Relaxed structures: Ge2Sb2Te5

In Ge2Sb2Te5, one Ge atom in 8 (site 2 of 2) was replaced by Al, In or Bi. All runs used one cell of 36 atoms, in which the atoms and the lattice relaxed.

Al substituting for Ge (site 2 of 2) in Ge2Sb2Te5 (Cm), 1 in 8, relaxed in PBEsol (VASP):
36
Lattice="6.6584 6.0443 6.6481 6.6584 -6.0443 6.6481 6.6574 -6.0443 -6.6628" pbc="T T T"
Te 8.187 -6.044 -2.763
Sb 8.043 -3.02 -2.774
Te 10.666 -9.171 -1.239
Te 10.666 -2.918 -1.239
Te 13.287 -6.044 -0.013
Te 6.63 -3.027 -0.006
Ge 13.171 -9.06 0.101
Ge 13.171 -3.029 0.101
Te 0.156 0 0.059
Ge 6.566 0 0.079
Te 9.336 -6.044 1.202
Te 9.312 0 1.214
Ge 9.097 -3.03 1.282
Al 2.633 0 1.258
Te 5.16 0 2.545
Te 11.929 -9.062 2.648
Te 11.929 -3.027 2.648
Sb 12.154 -6.044 2.717
Sb 12.111 0 2.708
Sb 5.32 -3.021 2.798
Sb 8.123 -6.044 3.862
Sb 14.702 -3.024 3.874
Sb 8.202 0 3.899
Te 14.798 -6.044 4.007
Te 8.046 -3.022 4.012
Te 8.046 3.022 4.012
Te 10.647 -6.044 5.431
Te 10.676 0 5.361
Te 13.288 -3.017 6.642
Ge 13.307 0 6.789
Te 9.301 -3.08 7.866
Ge 15.755 -3.015 7.93
Ge 9.213 0 7.865
Te 9.301 3.08 7.866
Te 11.964 0 9.231
Sb 11.978 -3.024 9.446

In substituting for Ge (site 2 of 2) in Ge2Sb2Te5 (Cm), 1 in 8, relaxed in PBEsol (VASP):
36
Lattice="6.6633 6.0507 6.6427 6.6633 -6.0507 6.6427 6.7106 -6.0507 -6.706" pbc="T T T"
Sb 8.085 -3.018 -2.82
Te 8.133 -6.051 -2.63
Te 10.729 -8.917 -1.297
Te 10.729 -3.184 -1.297
Ge 13.226 -9.091 0.022
Te 6.675 -3.033 -0.033
Ge 13.226 -3.01 0.022
Ge 6.604 0 0.064
Te 9.349 -6.051 1.208
Te 9.366 0 1.173
Ge 9.133 -3.011 1.253
In 2.544 0 1.264
Te 12.002 -9.074 2.562
Te 12.002 -3.027 2.562
Te 5.32 0 2.559
Sb 12.167 -6.051 2.681
Sb 12.111 0 2.736
Sb 5.343 -3.026 2.796
Sb 14.749 -3.033 3.823
Sb 8.123 -6.051 3.864
Sb 8.21 0 3.874
Te 14.853 -6.051 3.952
Te 8.1 -3.028 3.974
Te 8.1 3.028 3.974
Te 10.772 -6.051 5.293
Te 10.735 0 5.351
Te 19.962 -6.051 6.535
Te 13.338 -3.018 6.61
Te 6.701 0 6.618
Ge 13.309 0 6.781
Te 9.336 -2.977 7.865
Ge 15.797 -3.039 7.895
Ge 9.19 0 7.913
Te 9.336 2.977 7.865
Te 11.99 0 9.269
Sb 12.006 -3.024 9.439

Bi substituting for Ge (site 2 of 2) in Ge2Sb2Te5 (Cm), 1 in 8, relaxed in PBEsol (VASP):
36
Lattice="6.7012 6.0735 6.6465 6.7012 -6.0735 6.6465 6.7536 -6.0735 -6.7144" pbc="T T T"
Sb 8.132 -3.024 -2.785
Te 8.158 -6.074 -2.613
Te 10.823 -9.027 -1.299
Te 10.823 -3.12 -1.299
Te 6.757 -3.037 -0.027
Ge 6.624 0 0.011
Ge 13.319 -9.112 0.051
Ge 13.319 -3.035 0.051
Te 9.427 -6.074 1.182
Bi 2.528 0 1.243
Te 9.444 0 1.173
Ge 9.195 -3.035 1.291
Te 12.098 -9.11 2.582
Sb 12.183 -6.074 2.607
Te 12.098 -3.037 2.582
Te 5.458 0 2.585
Sb 12.121 0 2.736
Sb 5.376 -3.038 2.836
Sb 8.149 -6.074 3.816
Sb 8.24 0 3.832
Te 14.923 -6.074 3.923
Sb 14.834 -3.049 3.862
Te 8.159 -3.04 3.97
Te 8.159 3.04 3.97
Te 10.858 -6.074 5.248
Te 10.817 0 5.36
Te 20.008 -6.074 6.495
Te 13.458 -3.037 6.619
Te 6.743 0 6.617
Ge 13.306 0 6.725
Ge 15.896 -3.039 7.937
Te 9.391 -2.937 7.87
Te 9.391 2.937 7.87
Ge 9.189 0 7.956
Te 12.072 0 9.245
Sb 12.077 -3.035 9.483
